Relaxed structures: Ti4C3

One point defect at a time was put into strained Ti4C3: C vacancy (5-fold site); C interstitial. The perfect cell has 28 atoms. Its lattice was held, and the atoms relaxed.

Ti4C3 (C2/m), under +3% of biaxial strain in the (10-10) plane, relaxed in PBEsol (VASP):
{"group": "C2/m", "cell": {"a": 5.827, "b": 3.623, "c": 8.509, "beta": 102.28}, "sites": [["C", "2a", 0, 0, 0], ["C", "4i", 0.2143, 0, 0.636], ["Ti", "4i", 0.137, 0, 0.3786], ["Ti", "4i", 0.2017, 0.5, 0.1132]]}

A neutral C vacancy (5-fold site) in Ti4C3 (C2/m), under +3% of biaxial strain in the (10-10) plane, 28-atom cell, relaxed in PBEsol (VASP):
27
Lattice="-0.0475 -3.6229 5.8266 -0.0475 3.6229 5.8266 -8.2993 0 -1.8777" pbc="T T T"
C -5.274 -0.047 0.015
Ti -7.364 -0.07 0.088
Ti -3.166 0.002 0.082
Ti -7.527 -1.811 2.912
C -0.309 -1.811 2.934
Ti -2.85 -1.811 3.018
Ti -7.344 1.811 3.021
C -5.283 1.811 3.011
Ti -3.218 1.811 2.997
Ti -5.195 -0.097 3.801
C -3.078 -0.004 3.884
Ti -0.974 0.116 3.895
C -5.322 0.047 5.841
C -0.063 0.011 5.84
C -0.063 3.612 5.84
Ti -3.213 -0.002 5.909
Ti -7.412 0.07 5.915
Ti -1.011 1.811 6.723
C -8.24 -1.811 6.849
Ti -5.265 -1.811 6.772
C -3.083 -1.811 6.802
Ti -0.981 -1.811 6.82
C -3.102 1.811 6.826
Ti -5.184 1.811 6.912
Ti -5.242 0.097 9.628
Ti -1.022 -0.116 9.722
C -3.126 0.004 9.71

A neutral C interstitial in Ti4C3 (C2/m), under +3% of biaxial strain in the (10-10) plane, 28-atom cell, relaxed in PBEsol (VASP):
{"group": "P-1", "cell": {"a": 6.861, "b": 6.861, "c": 8.509, "alpha": 79.59, "beta": 79.59, "gamma": 63.74}, "sites": [["C", "1b", 0, 0, 0.5], ["C", "1f", 0.5, 0, 0.5], ["C", "1h", 0.5, 0.5, 0.5], ["C", "2i", 0.0193, 0.4222, 0.572], ["C", "2i", 0.1024, 0.6108, 0.863], ["C", "2i", 0.1155, 0.0916, 0.8713], ["C", "2i", 0.384, 0.3985, 0.1385], ["C", "2i", 0.3994, 0.8835, 0.1368], ["Ti", "2i", 0.0567, 0.5764, 0.1339], ["Ti", "2i", 0.0745, 0.069, 0.119], ["Ti", "2i", 0.135, 0.6553, 0.6074], ["Ti", "2i", 0.1724, 0.0982, 0.6263], ["Ti", "2i", 0.3387, 0.3481, 0.3931], ["Ti", "2i", 0.3554, 0.8453, 0.3847], ["Ti", "2i", 0.4245, 0.4413, 0.8791], ["Ti", "2i", 0.4417, 0.924, 0.8809]]}
